AgAu3Al (Cm)

This crystal was modelled from Au4Al (I4/m) by replacing 25% of the Au by Ag in an ordered pattern.

Structure relaxed by PBEsol in a DFT program. Relaxed separately: the machine-learned potential PET-OMAD-S.

Computing times, on virtual CPUs of a shared Intel Xeon server
Method | k-points | One run
PBEsol | 13×13×13 | 5.5 min on 2 CPUs
PET-OMAD-S | n/a | under 1 s on 1 CPU
One run is the wall time to compute the 5-atom cell from scratch, at fixed geometry with those k-points, plus any analysis of its bands, orbitals and charges, which differs between methods.

The cell's proportions changed by 36% as it relaxed. The density of states is a broadened average over interpolated bands, and can be 20% or more from the value at the Fermi level itself.

The crystal is monoclinic (Cm). Its primitive cell in JSON:
{"lattice_angstrom": [[-3.2116, 3.2987, 1.8933], [3.2116, -3.2987, 1.8933], [3.2982, 3.3956, -1.8933]], "species": ["Al", "Ag", "Au", "Au", "Au"], "fractional": [[0.0148, 0.0008, 0.0155], [0.1935, 0.4045, 0.5979], [0.7997, 0.6008, 0.4005], [0.5901, 0.2193, 0.8094], [0.4019, 0.7747, 0.1766]]}

At 0 K, PBEsol finds no imaginary vibration at the zone centre.

Property | Method and value
Formation energy (eV/atom) | PBEsol gives −0.213, PET-OMAD-S gives −0.206
Volume per atom (Å³) | PBEsol gives 16.50, PET-OMAD-S gives 16.43
Bulk modulus (GPa) | PET-OMAD-S gives 134
Density of states within 0.4 eV of E_F (states/eV per atom) | PBEsol gives 0.28

It has no band gap in PBEsol. The hybrid HISS in a DFT program has no result, as it relaxes the crystal to another structure.